Relaxed structures: YVO4

In YVO4, one Y atom in 4 was replaced by Dy, Ta or W. All runs used one cell of 24 atoms, in which the atoms and the lattice relaxed.

Ta substituting for Y in YVO4 (C2/c), 1 in 4, spin-polarized, relaxed in r2SCAN (VASP):
24
Lattice="-2.4692 2.4846 -5.4785 2.4692 -2.4846 -5.4785 -4.9796 -5.0104 0" pbc="T T T"
O -1.236 -0.794 -9.158
O -3.95 -4.082 -8.939
V -2.5 -5 -8.188
Ta -4.969 -2.516 -8.206
V -2.48 -0.01 -8.193
O -3.405 -1.487 -7.498
O -1.554 1.466 -7.498
O -3.332 -6.251 -7.27
O -1.668 -3.749 -7.27
O -4.268 -3.664 -6.394
O -0.888 -1.135 -6.417
Y -2.519 -7.46 -5.47
V -4.974 -4.976 -5.5
Y -2.481 -2.54 -5.47
V -4.965 -0.055 -5.5
O -3.681 -5.675 -4.585
O -1.32 -4.325 -4.585
O -3.798 -0.886 -4.541
O -1.161 0.865 -4.541
O -1.253 -1.712 -3.68
O -3.519 -3.433 -3.46
Y -2.48 -0.01 -2.748
O -3.202 -3.851 -0.916
O -1.602 -1.37 -0.938

Ta substituting for Y in YVO4 (C2/c), 1 in 4, spin-polarized, relaxed in PBEsol (VASP) (doubtful: it relaxed to a cell whose proportions differ from the given one's by over 8%):
24
Lattice="-2.4295 2.4672 -5.4089 2.4295 -2.4672 -5.4089 -4.9682 -5.0438 0" pbc="T T T"
O -1.25 -0.767 -9.036
O -3.905 -4.134 -8.846
V -2.511 -5.016 -8.067
Ta -4.941 -2.549 -8.104
V -2.457 -0.027 -8.037
O -3.365 -1.501 -7.397
O -1.548 1.446 -7.397
O -3.371 -6.229 -7.145
O -1.652 -3.803 -7.145
O -0.925 -1.159 -6.355
O -4.249 -3.667 -6.346
V -4.943 -5.024 -5.465
Y -2.525 -7.486 -5.399
Y -2.498 -2.547 -5.399
O -3.651 -5.689 -4.502
O -1.371 -4.344 -4.502
O -3.76 -0.884 -4.477
O -1.153 0.829 -4.477
O -1.234 -1.755 -3.627
O -3.548 -3.432 -3.437
Y -2.457 -0.027 -2.713
O -3.203 -3.899 -0.938
O -1.559 -1.363 -0.946
V -2.51 -2.541 -0.056

W substituting for Y in YVO4 (C2/c), 1 in 4, spin-polarized, relaxed in r2SCAN (VASP):
24
Lattice="-2.3065 2.4357 -5.4212 2.3065 -2.4357 -5.4212 -5.0164 -5.2743 0" pbc="T T T"
Y -4.986 -5.267 -10.795
O -1.244 -0.756 -9.04
O -3.905 -4.291 -8.848
V -2.407 -0.101 -7.911
V -2.609 -5.174 -7.804
O -6.397 -3.776 -7.472
O -3.434 -1.7 -7.472
O -3.677 -6.422 -7.071
O -1.541 -3.925 -7.071
O -4.151 -3.889 -6.423
O -1.135 -1.124 -6.409
V -4.959 -5.291 -5.605
Y -2.539 -2.644 -5.374
O -3.715 -5.863 -4.518
O -1.503 -4.484 -4.518
O -3.74 -0.956 -4.53
O -1.075 0.754 -4.53
O -1.264 -1.881 -3.619
O -3.62 -3.62 -3.426
Y -2.407 -0.101 -2.765
W -2.609 -5.174 -2.734
O -3.374 -4.022 -1.001
O -1.373 -1.513 -0.987
V -2.566 -2.62 -0.184

W substituting for Y in YVO4 (C2/c), 1 in 4, spin-polarized, relaxed in PBEsol (VASP):
24
Lattice="-2.2947 2.4265 -5.36 2.2947 -2.4265 -5.36 -5.0008 -5.2638 0" pbc="T T T"
O -1.235 -0.749 -8.922
O -3.879 -4.309 -8.774
V -2.603 -5.161 -7.751
V -2.398 -0.103 -7.817
O -3.392 -1.673 -7.372
O -1.403 1.468 -7.372
O -3.663 -6.399 -6.983
O -1.543 -3.923 -6.983
O -4.154 -3.861 -6.367
O -1.118 -1.148 -6.327
V -4.936 -5.276 -5.553
Y -7.257 -2.833 -5.322
Y -2.539 -2.636 -5.322
O -3.7 -5.844 -4.45
O -1.507 -4.478 -4.45
O -3.717 -0.934 -4.474
O -1.078 0.729 -4.474
O -1.265 -1.883 -3.562
O -3.622 -3.587 -3.414
W -2.603 -5.161 -2.712
Y -2.398 -0.103 -2.711
O -3.347 -4.035 -1.007
O -1.383 -1.484 -0.967
V -2.565 -2.619 -0.193
